TiSn2SiO8 (P3m1)

This crystal was derived from GeSi3O8 (P3m1; itself made from SiO2 by substitution) by replacing Ge by Ti, then replacing 66.7% of the Si by Sn in an ordered pattern.

Our DFT code relaxed the cell in PBEsol, with our DFT code's soft PAW datasets, plane waves to 420 eV, Gaussian smearing of 0.02 eV. That geometry also served for r2SCAN (VASP). A copy was also relaxed with the machine-learned potential SevenNet-l3i5.

Computing times, on virtual CPUs of a shared Intel Xeon (Granite Rapids) server
Method | k-points | One run
PBEsol (our DFT code) | 6×6×3 | 83 s on 1 CPU
r2SCAN (VASP) | 6×6×3 | not given
SevenNet-l3i5 | n/a | under 1 s on 1 CPU
One run is the wall time to compute the 12-atom cell from scratch, at fixed geometry with those k-points, plus any analysis of its bands, orbitals and charges, which differs between methods.

A machine-learned potential finds that this structure, once disturbed, distorts and gains at least 46 meV per atom.

The crystal is trigonal (P3m1). Its primitive cell in POSCAR format:
TiSn2SiO8
1.0
5.8753 0 0
-2.9377 5.0882 0
0 0 9.7628
O Si Sn Ti
8 1 2 1
Direct
0.9703 0.4851 0.992
0.4941 0.9881 0.5017
0.4941 0.5059 0.5017
0.5149 0.4851 0.992
0.6667 0.3333 0.7736
0.3333 0.6667 0.2464
0.0119 0.5059 0.5017
0.5149 0.0297 0.992
0.6667 0.3333 0.9395
0.3333 0.6667 0.0497
0.6667 0.3333 0.5783
0.3333 0.6667 0.4313

Ti has 4 O at 1.77 to 1.81 Å; Si has 4 O at 1.62 to 1.63 Å; Sn has 4 O at 1.91 to 1.93 Å.

At 0 K, PBEsol finds it unstable, with imaginary vibration at the zone centre (down to 118i cm⁻¹).

Method | Band gap (eV) | Formation energy (eV/atom) | Volume per atom (Å³) | Harmonic-mean electron mass (m_e)
PBEsol | 3.04 | −2.066 | 24.32 | 0.727
SevenNet-l3i5 | n/a | −2.054 | 24.90 | n/a
r2SCAN | 3.67 | n/a | n/a | n/a

In PBEsol the gap is direct; the valence edge is mainly O p; the conduction edge is mainly Sn s and O s.